Crystal record: GeInSbS4 (I-4m2)

GeInSbS4 was modelled from GeBiSbTe4 (I-4m2; itself made from GeSb2Te4 by substitution) by replacing Te by S, then replacing Bi by In.

Structure relaxed by PBE in the program GPAW. Relaxed separately: the machine-learned potential PET-MAD-S 1.6.

Computing times, on virtual CPUs of a shared server
Method | k-points | One run
PBE (GPAW) | 9×9×9 | 4.3 min on 2 CPUs
SCAN (VASP) | 9×9×9 | not given
PET-MAD-S 1.6 | n/a | under 1 s on 1 CPU
One run is the wall time to compute the 7-atom cell from scratch, at fixed geometry with those k-points, plus any analysis of its bands, orbitals and charges, which differs between methods.

A machine-learned potential finds that this structure, once disturbed, distorts and gains at least 43 meV per atom. The density of states is a broadened average over interpolated bands, and can be 20% or more from the value at the Fermi level itself. The orbitals' densities at the program's own Fermi level add up to more than the PBE density of states. Two such values in three are over 10% too low, and some by half. The formation energy's elemental references include the S8 molecule.

{"space_group": "I-4m2 (No. 119)", "abc_angstrom": [5.48, 5.48, 10.616], "angles": [90, 90, 90], "sites": [["Ge", "2a", 0, 0, 0], ["Sb", "2b", 0, 0, 0.5], ["S", "4f", 0.5, 0, 0.0076], ["S", "4e", 0, 0, 0.2467], ["In", "2d", 0.5, 0, 0.25]]}

Property | Method and value
Formation energy (eV/atom) | PBE gives −0.254, PET-MAD-S 1.6 gives −0.325
Volume per atom (Å³) | PBE gives 22.77, PET-MAD-S 1.6 gives 22.42
Density of states at E_F (states/eV per atom) | PBE gives 0.09

It has no band gap in PBE.

At 0 K, PET-MAD-S 1.6 finds it unstable, with imaginary vibration at the zone centre (down to 210i cm⁻¹).